Computed properties of Au2In4Pb (I4mm)

This crystal was derived from Au2In4Sn (Fmm2; itself made from In by substitution) by replacing Sn by Pb.

The geometry is from r2SCAN (VASP, 450 eV cutoff) under symmetry constraints. Values from PBEsol (VASP) and the machine-learned potential PET-OMAD-S follow a separate relaxation.

Computing times, on virtual CPUs of a shared Intel Xeon server
Method | k-points | One run
r2SCAN (VASP) | 11×11×11 | 13 min on 8 CPUs
PBEsol (VASP) | 11×11×11 | 2.3 min on 4 CPUs
OFR2 (VASP) | 11×11×11 | 4 min on 8 CPUs
PET-OMAD-S | n/a | under 1 s on 1 CPU
One run is the wall time to compute the 7-atom cell from scratch, at fixed geometry with those k-points, plus any analysis of its bands, orbitals and charges, which differs between methods.

The density of states is a broadened average over interpolated bands, and can be 20% or more from the value at the Fermi level itself.

The crystal is tetragonal (I4mm). Its primitive cell in JSON:
{"lattice_angstrom": [[0.0, 2.39, -2.39], [0.0, 2.39, 2.39], [14.7293, 0.0, -2.39]], "species": ["In", "In", "In", "In", "Pb", "Au", "Au"], "fractional": [[0.9914, 0.0086, 0.0172], [0.5714, 0.4286, 0.8572], [0.1524, 0.8476, 0.6952], [0.2731, 0.7269, 0.4538], [0.8645, 0.1355, 0.271], [0.7135, 0.2865, 0.5729], [0.4336, 0.5664, 0.1328]]}

At 0 K, PET-OMAD-S finds no imaginary vibration in a supercell of 28 atoms.

Formation energy (eV/atom): r2SCAN gives −0.070, PBEsol gives −0.065, PET-OMAD-S gives −0.070
Volume per atom (Å³): r2SCAN gives 24.04, PBEsol gives 23.22, PET-OMAD-S gives 23.25
Bulk modulus (GPa): PET-OMAD-S gives 51
Density of states at E_F (states/eV per atom): r2SCAN gives 0.44, PBEsol gives 0.44

It has no band gap in r2SCAN.